Crystal record: CsRbCaFI3 (Imm2)

This crystal was modelled from Cs2CaClI3 (Immm) by replacing 50% of the Cs by Rb in an ordered pattern, then replacing Cl by F.

How was it computed?
r2SCAN: meta-GGA DFT (our DFT code), gave the structure
HSE06: hybrid DFT (our DFT code), at the r2SCAN geometry
PBEsol: plane-wave DFT (our DFT code), relaxed for itself

Computing times, on virtual CPUs of a shared AMD EPYC server
Method | k-points | One run
r2SCAN (our DFT code) | 5×5×5 | 94 s on 1 CPU
PBEsol (our DFT code) | 5×5×5 | 69 s on 1 CPU
MS-B86bl (VASP) | 5×5×5 | not given
MS2 (GPAW) | 5×5×5 | not given
DD-RSH-CAM (VASP) | 3×3×3 | not given
HSE06 (our DFT code) | 3×3×3 | 75 s on 1 CPU
HSE06+BSE (VASP) | 4×4×4 | not given
One run is the wall time to compute the 7-atom cell from scratch, at fixed geometry with those k-points, plus any analysis of its bands, orbitals and charges, which differs between methods. One run of DD-RSH-CAM (VASP) leaves out the run for its permittivity. The time of a method with +BSE in its name includes its semilocal bands and screening, but not the run whose gap it borrows.

The cell's proportions changed by 25% as it relaxed. Spin-orbit coupling is left out of the properties listed below, though the crystal holds I. The formation energy's elemental references include the I2 molecule.

Where are the atoms?
The crystal is orthorhombic (Imm2). Its primitive cell in fractional coordinates:
a, b, c = 4.445, 6.291, 10.737 Å; α, β, γ = 107.03°, 101.95°, 90°
F 0.4962 0.9962 0.9924
Ca 0.9992 0.9992 0.9983
I 0.0055 0.5055 0.0111
I 0.8375 0.8375 0.6749
I 0.1593 0.1593 0.3186
Rb 0.6528 0.6528 0.3056
Cs 0.3496 0.3496 0.6991

Rb has 7 I at 3.69 to 3.85 Å; Ca has 2 F at 2.22 and 4 I at 3.15 to 3.24 Å.

What does the calculation predict?
Property | r2SCAN | HSE06 | PBEsol
Band gap (eV) | 4.15 | 4.53 | 3.50
Formation energy (eV/atom) | −2.349 | n/a | −2.144
Volume per atom (Å³) | 40.03 | n/a | 38.38
Mean static permittivity | 6.8 | n/a | n/a
Harmonic-mean electron mass (m_e) | 0.367 | n/a | 0.337

In r2SCAN the gap is direct; the valence edge is mainly I p. The hybrid DD-RSH-CAM in the program VASP disagrees on the band gap, giving 6.14 eV. MS-B86bl in the program VASP disagrees on the volume per atom, giving 43.72 Å³. Excitons were added by the Bethe-Salpeter equation (HSE06+BSE, in VASP), on PBEsol bands moved rigidly to the gap of HSE06. The equation's k-mesh and limited bands can put its refractive index 5% off, or 10% near the absorption edge. HSE06's gap is often 1 to 3 eV too narrow in a wide-gap crystal, and about 1 eV in a thin film, which puts the excitons too low by as much, and an index up to 15% too high. In HSE06+BSE, the mean refractive index at 589 nm is 1.98.

What is known of its stability?
At 0 K, r2SCAN finds no imaginary vibration at the zone centre, though PBEsol finds almost no stiffness against one strain.